Ni5Pt3Ag2 (Cmmm)

Ni5Pt3Ag2 was derived from Co5Pt3Ag2 (Cmmm; itself made from CoPt by substitution) by replacing Co by Ni.

The geometry is from PBE (420 eV cutoff) under symmetry constraints. Values from the machine-learned potential PET-OMat-S follow a separate relaxation.

Computing times, on virtual CPUs of a shared Intel Xeon (Granite Rapids) server
Method | k-points | One run
PBE | 8×8×8 | 2.6 min on 8 CPUs
PET-OMat-S | n/a | under 1 s on 1 CPU
One run is the wall time to compute the 10-atom cell from scratch, at fixed geometry with those k-points, plus any analysis of its bands, orbitals and charges, which differs between methods.

The density of states is a broadened average over interpolated bands, and can be 20% or more from the value at the Fermi level itself. Bulk Ni5Pt3Ag2 was computed with parallel spins. At its relaxed geometry under PBE, the lower of two antiparallel starts ends about 20 meV per magnetic atom higher, and no other order was tried.

Property | PBE | PET-OMat-S
Formation energy (eV/atom) | 0.076 | 0.066
Spin moment per atom (μB) | 0.40 | n/a
Volume per atom (Å³) | 13.73 | 13.62
Bulk modulus (GPa) | n/a | 178
Density of states at E_F (states/eV per atom) | 1.41 | n/a

It has no band gap in PBE, and the states at the Fermi level are mainly Ni d and Pt d.

At 0 K, PET-OMat-S finds a vibration that is very soft or unstable. In PBE it is unstable against its elements.

data_Ni5Pt3Ag2
_symmetry_space_group_name_H-M 'Cmmm'
_symmetry_Int_Tables_number 65
_cell_length_a 3.896
_cell_length_b 19.485
_cell_length_c 3.618
_cell_angle_alpha 90
_cell_angle_beta 90
_cell_angle_gamma 90
loop_
_atom_site_label
_atom_site_fract_x
_atom_site_fract_y
_atom_site_fract_z
Ni1 0 0.2026 0
Ni2 0 0.3996 0
Ni3 0 0 0
Ag1 0 0.1005 0.5
Pt1 0 0.2992 0.5
Pt2 0 0.5 0.5